Monoclinic Hg6S5Te from first principles

Hg6S5Te was derived from Cd6S5Te (C2; itself made from CdS by substitution) by replacing Cd by Hg.

Method
Structure relaxed by r2SCAN in our DFT code. Relaxed separately: PBEsol (our DFT code) and the machine-learned potential PET-OMat-S+D3(BJ).

Computing times, on virtual CPUs of a shared Intel Xeon (Granite Rapids) server
Method | k-points | One run
r2SCAN (our DFT code) | 5×5×4 | 2.9 min on 4 CPUs
r2SCAN (VASP) | 5×5×4 | not given
PBEsol (our DFT code) | 5×5×4 | 2.4 min on 2 CPUs
LAK (VASP) | 5×5×4 | not given
PET-OMat-S+D3(BJ) | n/a | under 1 s on 1 CPU
One run is the wall time to compute the 12-atom cell from scratch, at fixed geometry with those k-points, plus any analysis of its bands, orbitals and charges, which differs between methods.

The formation energy's elemental references include the S8 molecule.

Structure
The crystal is monoclinic (C2). Its primitive cell in POSCAR format:
Hg6S5Te
1.0
6.7442 -3.0211 0.0023
6.7442 3.0211 0.0023
-2.6949 0 8.0803
S Hg Te
5 6 1
Direct
0.416 0.242 0.6576
0.4136 0.2534 0.1745
0.758 0.584 0.3424
0.0858 0.9142 0.5
0.7466 0.5864 0.8255
0.6277 0.0165 0.9135
0.6773 0.9921 0.4161
0.0079 0.3227 0.5839
0.3486 0.6424 0.7359
0.9835 0.3723 0.0865
0.3576 0.6514 0.2641
0.0775 0.9225 0

Properties
Property | r2SCAN | PBEsol | PET-OMat-S+D3(BJ)
Formation energy (eV/atom) | −0.211 | −0.179 | −0.166
Volume per atom (Å³) | 27.44 | 26.71 | 27.33
Bulk modulus (GPa) | n/a | n/a | 51

It has no band gap in r2SCAN.

Stability
At 0 K, PET-OMat-S+D3(BJ) finds no imaginary vibration at the zone centre.